Computed properties of InAl3N2As2 (Cm)

The starting structure is that of AlN (P6_3mc), with 1/4 of the Al replaced by In and 1/2 of the N replaced by As in one ordered arrangement.

Structure relaxed by r2SCAN in the program VASP. Relaxed separately: PBEsol (VASP) and the machine-learned potential MACE-MPA-0.

Computing times, on virtual CPUs of a shared AMD EPYC server
Method | k-points | One run
r2SCAN (VASP) | 10×6×10 | not given
r2SCAN (GPAW) | 10×6×10 | 16 min on 8 CPUs
PBEsol (VASP) | 10×6×10 | not given
LAK (VASP) | 10×6×10 | not given
mBEEF (VASP) | 10×6×10 | not given
HSE06 (VASP) | 8×6×8 | not given
MACE-MPA-0 | n/a | under 1 s on 1 CPU
One run is the wall time to compute the 8-atom cell from scratch, at fixed geometry with those k-points, plus any analysis of its bands, orbitals and charges, which differs between methods. HSE06 (VASP) takes its exact exchange from every second k-point along each axis.

The density of states is a broadened average over interpolated bands, and can be 20% or more from the value at the Fermi level itself. A review of the runs doubts the density of states from r2SCAN (VASP), mBEEF (VASP) and LAK (VASP), as the average over energy may be far from the value at the Fermi level itself, and can even change the other way.

{"space_group": "Cm (No. 8)", "abc_angstrom": [12.764, 3.739, 6.28], "angles": [90, 115, 90], "sites": [["N", "2a", 0.6982, 0, 0.0356], ["N", "2a", 0.4191, 0, 0.0666], ["Al", "2a", 0.7503, 0, 0.3673], ["Al", "2a", 0.2535, 0, 0.9457], ["Al", "2a", 0.5225, 0, 0.9045], ["As", "2a", 0.9491, 0, 0.6557], ["As", "2a", 0.1916, 0, 0.513], ["In", "2a", 0.9758, 0, 0.2717]]}

At 0 K, MACE-MPA-0 finds no imaginary vibration in a supercell of 64 atoms.

Method | Formation energy (eV/atom) | Volume per atom (Å³) | Bulk modulus (GPa) | Density of states at E_F (states/eV per atom)
r2SCAN | −0.545 | 16.98 | n/a | 0.04
PBEsol | −0.418 | 16.90 | n/a | 0.08
MACE-MPA-0 | −0.477 | 17.12 | 99 | n/a

It has no band gap in r2SCAN, and the states at the Fermi level are mainly As p.